Relaxed structures: CuInO2

In CuInO2, one In atom in 7 was replaced by Sr, Y or Er. All runs used one cell of 28 atoms, in which the atoms and the lattice relaxed.

CuInO2 (R-3m), relaxed in PBEsol:
{"group": "R-3m", "cell": {"a": 3.309, "c": 17.259}, "sites": [["Cu", "3a", 0, 0, 0], ["In", "3b", 0, 0, 0.5], ["O", "6c", 0, 0, 0.1054]]}

Y substituting for In in CuInO2 (R-3m), 1 in 7, relaxed in PBEsol:
{"group": "R-3", "cell": {"a": 8.834, "c": 17.222}, "sites": [["Cu", "3b", 0, 0, 0.5], ["Cu", "18f", 0.0505, 0.8035, 0.1664], ["In", "18f", 0.045, 0.8099, 0.6673], ["O", "6c", 0, 0, 0.3941], ["O", "18f", 0.0463, 0.808, 0.2719], ["O", "18f", 0.0502, 0.8033, 0.0613], ["Y", "3a", 0, 0, 0]]}

Y substituting for In in CuInO2 (R-3m), 1 in 7, relaxed in r2SCAN:
{"group": "R-3", "cell": {"a": 8.836, "c": 17.285}, "sites": [["Cu", "3a", 0, 0, 0], ["Cu", "18f", 0.0505, 0.2472, 0.6665], ["In", "18f", 0.0449, 0.235, 0.1673], ["O", "6c", 0, 0, 0.1062], ["O", "18f", 0.0463, 0.2383, 0.7722], ["O", "18f", 0.0505, 0.248, 0.5612], ["Y", "3b", 0, 0, 0.5]]}

Er substituting for In in CuInO2 (R-3m), 1 in 7, spin-polarized, relaxed in PBEsol:
{"group": "R-3", "cell": {"a": 8.833, "c": 17.205}, "sites": [["Cu", "3a", 0, 0, 0], ["Cu", "18f", 0.0503, 0.2456, 0.6661], ["Er", "3b", 0, 0, 0.5], ["In", "18f", 0.0451, 0.2353, 0.1673], ["O", "6c", 0, 0, 0.1059], ["O", "18f", 0.0465, 0.2382, 0.7717], ["O", "18f", 0.0504, 0.2473, 0.561]]}

Er substituting for In in CuInO2 (R-3m), 1 in 7, spin-polarized, relaxed in r2SCAN:
{"group": "R-3", "cell": {"a": 8.831, "c": 17.268}, "sites": [["Cu", "3a", 0, 0, 0], ["Cu", "18f", 0.0501, 0.2455, 0.6663], ["Er", "3b", 0, 0, 0.5], ["In", "18f", 0.045, 0.2352, 0.1673], ["O", "6c", 0, 0, 0.1061], ["O", "18f", 0.0465, 0.2382, 0.772], ["O", "18f", 0.0503, 0.2472, 0.5608]]}
